Computed properties of DyLaRu6B4 (P6/mmm)

The starting structure is that of DyRu3B2 (P6/mmm), with half of the Dy replaced by La in one ordered arrangement.

How was it computed?
The geometry is from PBE (VASP, 520 eV cutoff) under symmetry constraints. Values from the machine-learned potential MACE-MPA-0 follow a separate relaxation.

Computing times, on virtual CPUs of a shared Intel Xeon (Granite Rapids) server
Method | k-points | One run
PBE (VASP) | 7×7×5 | 11 min on 16 CPUs
MACE-MPA-0 | n/a | under 1 s on 1 CPU
One run is the wall time to compute the 12-atom cell from scratch, at fixed geometry with those k-points, plus any analysis of its bands, orbitals and charges, which differs between methods.

The density of states is a broadened average over interpolated bands, and can be 20% or more from the value at the Fermi level itself. PBE: Without U the 4f levels lie too near the Fermi level. The spins were started parallel, and another order may lie lower.

Where are the atoms?
The crystal is hexagonal (P6/mmm). Its primitive cell in extended XYZ format, in Å:
12
Lattice="5.5539 0 0 -2.777 4.8098 0 0 0 6.0494" pbc="T T T"
B 0 3.207 0
B 2.777 1.603 0
B 0 3.207 3.025
B 2.777 1.603 3.025
Ru 2.777 0 1.53
Ru 1.388 2.405 1.53
Ru -1.388 2.405 1.53
Ru 2.777 0 4.519
Ru 1.388 2.405 4.519
Ru -1.388 2.405 4.519
La 0 0 0
Dy 0 0 3.025

What does the calculation predict?
Property | Method and value
Formation energy (eV/atom) | MACE-MPA-0 gives −0.439
Spin moment per atom (μB) | PBE gives 0.42
Volume per atom (Å³) | PBE gives 13.47, MACE-MPA-0 gives 13.65
Bulk modulus (GPa) | MACE-MPA-0 gives 182
Density of states within 0.4 eV of E_F (states/eV per atom) | PBE gives 1.41

It has no band gap in PBE, and the states at the Fermi level are mainly Dy f and Ru d. PBE in our DFT code has no result, as it didn't converge within the allowed steps. PBE+U in our DFT code has no result, as its electronic state failed the program's own checks.

What is known of its stability?
At 0 K, MACE-MPA-0 finds a vibration that is very soft or unstable.